Crystal record: Sc3Ag2Hg (P-3m1)

This crystal was modelled from ScHg (Pm-3m) by replacing 66.7% of the Hg by Ag in an ordered pattern.

Structure relaxed by PBEsol in the program VASP. Relaxed separately: the machine-learned potential PET-OMAD-S.

Computing times, on virtual CPUs of a shared Intel Xeon server
Method | k-points | One run
PBEsol (VASP) | 9×9×6 | 1.7 min on 1 CPU
revTPSS (VASP) | 9×9×6 | 7 min on 1 CPU
PET-OMAD-S | n/a | under 1 s on 1 CPU
One run is the wall time to compute the 6-atom cell from scratch, at fixed geometry with those k-points, plus any analysis of its bands, orbitals and charges, which differs between methods.

The thermal expansion is from quasi-harmonic theory to first order, for the perfect crystal. Against 85 measured crystals, PBEsol's mean coefficient was typically 8% off in insulators and 12% in metals, mostly too low, and one time in ten a quarter off or more. The phonons were computed in supercells, with k-meshes of their own and a smearing of 0.3 eV. The learned potential's expansion is only a rough guide: typically 10% off PBEsol's, and at times a third or more. A metal's electrons add a small part, which the learned potential leaves out. The heat capacity is that of harmonic phonons and any free electrons at the static lattice, with the work of expansion. Against 97 measured crystals, PBEsol's heat capacity was typically 1.5% off, and one time in ten 5% or more.

The crystal is trigonal (P-3m1). Its primitive cell in JSON:
{"lattice_angstrom": [[3.409, 0.0, 3.409], [0.0, 3.409, 3.409], [-3.4207, -3.4207, 3.4207]], "species": ["Sc", "Sc", "Sc", "Ag", "Ag", "Hg"], "fractional": [[0.3333, 0.3333, 0.8333], [0.6667, 0.6667, 0.1615], [0.0, 0.0, 0.5052], [0.0, 0.0, 0.9996], [0.6667, 0.6667, 0.6671], [0.3333, 0.3333, 0.3333]]}

At 0 K, PBEsol finds no imaginary vibration at the zone centre. Its PBEsol energy of mixing from ScHg and ScAg in the Pm-3m structure is −8 meV/atom.

Property | Method and value
Formation energy (eV/atom) | PBEsol gives −0.388, PET-OMAD-S gives −0.389
Volume per atom (Å³) | PBEsol gives 19.88, PET-OMAD-S gives 19.82
Mean linear thermal expansion coefficient at 300 K (10⁻⁶/K) | PBEsol gives 13.1, PET-OMAD-S gives 15.1
Heat capacity at constant pressure at 300 K (J/(K·mol of atoms)) | PBEsol gives 25.2, PET-OMAD-S gives 24.7

It has no band gap in PBEsol, and the states at the Fermi level are mainly Sc d.